Relaxed structures: TaNb2W8

Films of TaNb2W8 were cut with (001), (100) or (110) faces. Each has the bulk's composition, and bare surfaces. Indices refer to the conventional cell of the ordered crystal (C2/m). The in-plane lattice was held at the bulk's, and all atoms relaxed.

TaNb2W8 (C2/m), relaxed in r2SCAN+rVV10:
{"group": "C2/m", "cell": {"a": 16.289, "b": 3.185, "c": 7.139, "beta": 105.18}, "sites": [["Nb", "4i", 0.2272, 0.5, 0.6392], ["Ta", "2a", 0, 0, 0], ["W", "4i", 0.0456, 0.5, 0.7234], ["W", "4i", 0.0892, 0, 0.4519], ["W", "4i", 0.1361, 0.5, 0.1803], ["W", "4i", 0.1807, 0, 0.9104]]}

The (001) surface of TaNb2W8 (C2/m), 13.7 Å film, relaxed in r2SCAN:
22
Lattice="3.1933 0 0 -1.5967 8.1642 0 0 0 26.0806" pbc="T T F"
W 1.597 5.751 6.677
Nb 1.597 2.531 7.178
W 0 7.494 7.673
W 0 4.403 8.332
W 0 1.245 8.932
Ta 1.597 6.295 9.615
W 1.597 3.174 10.211
W 1.597 0.029 10.837
W 0 5.029 11.506
Nb 0 1.898 12.072
W 1.597 6.898 12.715
W 1.597 3.807 13.366
Nb 1.597 0.643 14.008
W 0 5.676 14.574
W 0 2.512 15.244
W 1.597 7.531 15.87
Ta 1.597 4.41 16.465
W 1.597 1.296 17.148
W 0 6.302 17.748
W 0 3.211 18.407
Nb 0 0.01 18.903
W 1.597 4.954 19.404

The (001) surface of TaNb2W8 (C2/m), 13.7 Å film, relaxed in PBEsol:
22
Lattice="3.1765 0 0 -1.5882 8.121 0 0 0 26.0806" pbc="T T F"
W 1.588 5.709 6.713
Nb 1.588 2.514 7.201
W 0 7.462 7.705
W 0 4.378 8.364
W 0 1.238 8.954
Ta 1.588 6.262 9.632
W 1.588 3.155 10.228
W 1.588 0.032 10.85
W 0 5.003 11.516
Nb 0 1.888 12.083
W 1.588 6.866 12.718
W 1.588 3.783 13.362
Nb 1.588 0.639 13.998
W 0 5.645 14.565
W 0 2.496 15.231
W 1.588 7.494 15.852
Ta 1.588 4.386 16.449
W 1.588 1.289 17.127
W 0 6.271 17.717
W 0 3.187 18.375
Nb 0 0.013 18.88
W 1.588 4.939 19.367

The (001) surface of TaNb2W8 (C2/m), 13.7 Å film, relaxed in r2SCAN+rVV10:
22
Lattice="3.185 0 0 -1.5925 8.1449 0 0 0 26.0806" pbc="T T F"
W 1.592 5.735 6.689
Nb 1.592 2.526 7.181
W 0 7.481 7.686
W 0 4.393 8.344
W 0 1.243 8.942
Ta 1.592 6.28 9.623
W 1.592 3.166 10.217
W 1.592 0.029 10.841
W 0 5.017 11.51
Nb 0 1.894 12.076
W 1.592 6.882 12.716
W 1.592 3.798 13.365
Nb 1.592 0.641 14.005
W 0 5.663 14.571
W 0 2.506 15.239
W 1.592 7.514 15.863
Ta 1.592 4.4 16.458
W 1.592 1.292 17.138
W 0 6.287 17.736
W 0 3.199 18.395
Nb 0 0.009 18.9
W 1.592 4.945 19.392

The (100) surface of TaNb2W8 (C2/m), 7.8 Å film, relaxed in r2SCAN:
11
Lattice="3.1933 0 0 0 7.1572 0 0 0 20.1268" pbc="T T F"
Nb 0 5.782 6.629
W 1.597 0.706 7.305
W 0 2.792 7.899
W 1.597 4.994 8.625
W 0 7.126 9.371
Ta 1.597 2.141 10.063
W 0 4.314 10.756
W 1.597 6.446 11.502
W 0 1.49 12.227
W 1.597 3.577 12.822
Nb 0 5.658 13.497

The (100) surface of TaNb2W8 (C2/m), 7.8 Å film, relaxed in PBEsol:
11
Lattice="3.1765 0 0 0 7.1148 0 0 0 20.1268" pbc="T T F"
Nb 0 5.747 6.656
W 1.588 0.701 7.312
W 0 2.777 7.915
W 1.588 4.961 8.634
W 0 7.081 9.374
Ta 1.588 2.129 10.063
W 0 4.291 10.753
W 1.588 6.412 11.493
W 0 1.481 12.212
W 1.588 3.556 12.815
Nb 0 5.625 13.471

The (100) surface of TaNb2W8 (C2/m), 7.8 Å film, relaxed in r2SCAN+rVV10:
11
Lattice="3.185 0 0 0 7.139 0 0 0 20.1268" pbc="T T F"
Nb 0 5.761 6.632
W 1.592 0.705 7.306
W 0 2.789 7.902
W 1.592 4.981 8.631
W 0 7.108 9.371
Ta 1.592 2.136 10.063
W 0 4.303 10.756
W 1.592 6.43 11.496
W 0 1.483 12.225
W 1.592 3.567 12.82
Nb 0 5.65 13.494

The (110) surface of TaNb2W8 (C2/m), 9.3 Å film, relaxed in r2SCAN:
33
Lattice="7.1572 0.0012 0 -2.14 8.0389 0 0 0 22.0488" pbc="T T F"
W 0.061 7.629 6.713
Nb 1.311 4.811 7.023
W 4.227 6.251 6.977
W 5.891 3.608 7.492
W 2.825 1.857 7.717
Ta -0.05 0.628 7.833
W 2.176 7.278 8.176
W -0.741 5.927 8.472
Nb 3.596 4.441 8.704
W 0.713 3.052 8.996
W 4.985 1.657 9.268
W 2.165 0.263 9.643
W 4.3 6.898 9.924
Nb 1.424 5.479 10.155
W 5.751 4.065 10.474
W 2.856 2.646 10.756
Ta 0 1.265 11.024
W 2.162 7.925 11.292
W -0.734 6.506 11.575
Nb 3.594 5.091 11.894
W 0.718 3.673 12.125
W 4.993 2.269 12.405
W 2.173 0.875 12.781
W 4.305 7.519 13.053
Nb 1.421 6.129 13.345
W 5.759 4.644 13.577
W 2.841 3.293 13.873
Ta 0.051 1.903 14.216
W 4.333 0.675 14.332
W -0.873 6.963 14.557
Nb 3.706 5.76 15.025
W 0.791 4.319 15.072
W 4.957 2.942 15.336

The (110) surface of TaNb2W8 (C2/m), 9.3 Å film, relaxed in PBEsol:
33
Lattice="7.1148 0.0015 0 -2.127 7.9968 0 0 0 22.0488" pbc="T T F"
W 0.051 7.587 6.74
W 4.212 6.213 7.001
Nb 1.335 4.835 7.053
W 5.835 3.551 7.522
W 2.811 1.863 7.728
Ta -0.043 0.626 7.848
W 2.166 7.242 8.191
W -0.734 5.882 8.493
Nb 3.568 4.41 8.723
W 0.714 3.035 9.006
W 4.96 1.651 9.278
W 2.15 0.257 9.646
W 4.272 6.858 9.925
Nb 1.416 5.45 10.158
W 5.717 4.043 10.475
W 2.84 2.636 10.756
Ta 0 1.259 11.024
W 2.149 7.88 11.293
W -0.728 6.473 11.574
Nb 3.572 5.066 11.891
W 0.716 3.658 12.124
W 4.965 2.262 12.403
W 2.155 0.868 12.771
W 4.274 7.481 13.043
Nb 1.421 6.106 13.325
W 5.722 4.634 13.556
W 2.822 3.274 13.858
Ta 0.043 1.892 14.201
W 4.304 0.656 14.321
W -0.847 6.964 14.527
W 0.776 4.303 15.048
Nb 3.653 5.681 14.996
W 4.937 2.929 15.309

The (110) surface of TaNb2W8 (C2/m), 9.3 Å film, relaxed in r2SCAN+rVV10:
33
Lattice="7.139 0.0012 0 -2.1347 8.0199 0 0 0 22.0488" pbc="T T F"
W 0.061 7.608 6.719
Nb 1.308 4.793 7.024
W 4.221 6.228 6.982
W 5.873 3.605 7.492
W 2.822 1.858 7.72
Ta -0.049 0.63 7.837
W 2.171 7.261 8.183
W -0.738 5.913 8.482
Nb 3.586 4.429 8.711
W 0.711 3.043 9.002
W 4.974 1.653 9.273
W 2.16 0.262 9.645
W 4.288 6.881 9.924
Nb 1.421 5.465 10.157
W 5.735 4.055 10.474
W 2.849 2.64 10.756
Ta 0 1.262 11.024
W 2.156 7.906 11.293
W -0.731 6.491 11.575
Nb 3.584 5.081 11.892
W 0.717 3.665 12.125
W 4.98 2.264 12.404
W 2.166 0.873 12.776
W 4.293 7.503 13.047
Nb 1.419 6.117 13.338
W 5.743 4.633 13.567
W 2.834 3.285 13.866
Ta 0.05 1.895 14.212
W 4.317 0.668 14.329
W -0.868 6.941 14.557
Nb 3.697 5.753 15.025
W 0.784 4.317 15.067
W 4.943 2.938 15.33
